Relaxed structures: Pt5Ag

In Pt5Ag, every Ag atom was replaced by Mg, Cd or Au. Each began in the structure of Pt5Ag, and the atoms and the lattice relaxed within its symmetry.

Pt5Ag (P4/mmm), relaxed in OFR2 (VASP):
{"group": "P4/mmm", "cell": {"a": 2.77, "c": 12.009}, "sites": [["Ag", "1d", 0.5, 0.5, 0.5], ["Pt", "1a", 0, 0, 0], ["Pt", "2g", 0, 0, 0.3264], ["Pt", "2h", 0.5, 0.5, 0.1631]]}

Pt5Ag (P4/mmm), relaxed in HSE12 (our DFT code):
{"group": "P4/mmm", "cell": {"a": 2.783, "c": 11.968}, "sites": [["Ag", "1d", 0.5, 0.5, 0.5], ["Pt", "1a", 0, 0, 0], ["Pt", "2g", 0, 0, 0.3234], ["Pt", "2h", 0.5, 0.5, 0.1601]]}

Pt5Mg (P4/mmm), relaxed in PBEsol (our DFT code):
{"group": "P4/mmm", "cell": {"a": 2.77, "c": 11.806}, "sites": [["Mg", "1d", 0.5, 0.5, 0.5], ["Pt", "1a", 0, 0, 0], ["Pt", "2g", 0, 0, 0.3357], ["Pt", "2h", 0.5, 0.5, 0.1657]]}

Pt5Mg (P4/mmm), relaxed in OFR2 (VASP):
{"group": "P4/mmm", "cell": {"a": 2.772, "c": 11.816}, "sites": [["Mg", "1d", 0.5, 0.5, 0.5], ["Pt", "1a", 0, 0, 0], ["Pt", "2g", 0, 0, 0.3372], ["Pt", "2h", 0.5, 0.5, 0.1662]]}

Pt5Mg (P4/mmm), relaxed in HSE06 (our DFT code):
{"group": "P4/mmm", "cell": {"a": 2.784, "c": 11.762}, "sites": [["Mg", "1d", 0.5, 0.5, 0.5], ["Pt", "1a", 0, 0, 0], ["Pt", "2g", 0, 0, 0.3374], ["Pt", "2h", 0.5, 0.5, 0.1653]]}

Pt5Mg (P4/mmm), relaxed in HSE12 (our DFT code):
{"group": "P4/mmm", "cell": {"a": 2.781, "c": 11.744}, "sites": [["Mg", "1d", 0.5, 0.5, 0.5], ["Pt", "1a", 0, 0, 0], ["Pt", "2g", 0, 0, 0.3378], ["Pt", "2h", 0.5, 0.5, 0.1653]]}

Pt5Cd (P4/mmm), relaxed in PBEsol (our DFT code):
{"group": "P4/mmm", "cell": {"a": 2.797, "c": 11.905}, "sites": [["Cd", "1d", 0.5, 0.5, 0.5], ["Pt", "1a", 0, 0, 0], ["Pt", "2g", 0, 0, 0.3264], ["Pt", "2h", 0.5, 0.5, 0.1619]]}

Pt5Cd (P4/mmm), relaxed in OFR2 (VASP):
{"group": "P4/mmm", "cell": {"a": 2.804, "c": 11.928}, "sites": [["Cd", "1d", 0.5, 0.5, 0.5], ["Pt", "1a", 0, 0, 0], ["Pt", "2g", 0, 0, 0.3261], ["Pt", "2h", 0.5, 0.5, 0.1616]]}

Pt5Cd (P4/mmm), relaxed in HSE06 (our DFT code):
{"group": "P4/mmm", "cell": {"a": 2.84, "c": 11.701}, "sites": [["Cd", "1d", 0.5, 0.5, 0.5], ["Pt", "1a", 0, 0, 0], ["Pt", "2g", 0, 0, 0.3249], ["Pt", "2h", 0.5, 0.5, 0.159]]}

Pt5Cd (P4/mmm), relaxed in HSE12 (our DFT code):
{"group": "P4/mmm", "cell": {"a": 2.848, "c": 11.605}, "sites": [["Cd", "1d", 0.5, 0.5, 0.5], ["Pt", "1a", 0, 0, 0], ["Pt", "2g", 0, 0, 0.3245], ["Pt", "2h", 0.5, 0.5, 0.1584]]}

Pt5Cd (P4/mmm), relaxed in vdW-DF-C09 (SIESTA):
{"group": "P4/mmm", "cell": {"a": 2.81, "c": 11.873}, "sites": [["Cd", "1d", 0.5, 0.5, 0.5], ["Pt", "1a", 0, 0, 0], ["Pt", "2g", 0, 0, 0.3274], ["Pt", "2h", 0.5, 0.5, 0.162]]}

Pt5Au (P4/mmm), relaxed in OFR2 (VASP):
{"group": "P4/mmm", "cell": {"a": 2.79, "c": 11.904}, "sites": [["Au", "1d", 0.5, 0.5, 0.5], ["Pt", "1a", 0, 0, 0], ["Pt", "2g", 0, 0, 0.326], ["Pt", "2h", 0.5, 0.5, 0.1627]]}

Pt5Au (P4/mmm), relaxed in HSE12 (our DFT code):
{"group": "P4/mmm", "cell": {"a": 2.856, "c": 11.405}, "sites": [["Au", "1d", 0.5, 0.5, 0.5], ["Pt", "1a", 0, 0, 0], ["Pt", "2g", 0, 0, 0.3221], ["Pt", "2h", 0.5, 0.5, 0.1585]]}

Pt5Mg (P4/mmm), held on the lattice of Pt5Ag, relaxed in r2SCAN (our DFT code):
{"group": "P4/mmm", "cell": {"a": 2.781, "c": 12.089}, "sites": [["Mg", "1d", 0.5, 0.5, 0.5], ["Pt", "1a", 0, 0, 0], ["Pt", "2g", 0, 0, 0.3369], ["Pt", "2h", 0.5, 0.5, 0.1659]]}

Pt5Mg (P4/mmm), held on the lattice of Pt5Ag, relaxed in PBEsol (our DFT code):
{"group": "P4/mmm", "cell": {"a": 2.766, "c": 11.97}, "sites": [["Mg", "1d", 0.5, 0.5, 0.5], ["Pt", "1a", 0, 0, 0], ["Pt", "2g", 0, 0, 0.3353], ["Pt", "2h", 0.5, 0.5, 0.1656]]}

Pt5Mg (P4/mmm), held on the lattice of Pt5Ag, relaxed in OFR2 (VASP):
{"group": "P4/mmm", "cell": {"a": 2.77, "c": 12.009}, "sites": [["Mg", "1d", 0.5, 0.5, 0.5], ["Pt", "1a", 0, 0, 0], ["Pt", "2g", 0, 0, 0.3367], ["Pt", "2h", 0.5, 0.5, 0.166]]}

Pt5Mg (P4/mmm), held on the lattice of Pt5Ag, relaxed in HSE06 (our DFT code):
{"group": "P4/mmm", "cell": {"a": 2.785, "c": 11.976}, "sites": [["Mg", "1d", 0.5, 0.5, 0.5], ["Pt", "1a", 0, 0, 0], ["Pt", "2g", 0, 0, 0.3366], ["Pt", "2h", 0.5, 0.5, 0.1649]]}

Pt5Mg (P4/mmm), held on the lattice of Pt5Ag, relaxed in HSE12 (our DFT code):
{"group": "P4/mmm", "cell": {"a": 2.783, "c": 11.967}, "sites": [["Mg", "1d", 0.5, 0.5, 0.5], ["Pt", "1a", 0, 0, 0], ["Pt", "2g", 0, 0, 0.337], ["Pt", "2h", 0.5, 0.5, 0.1649]]}
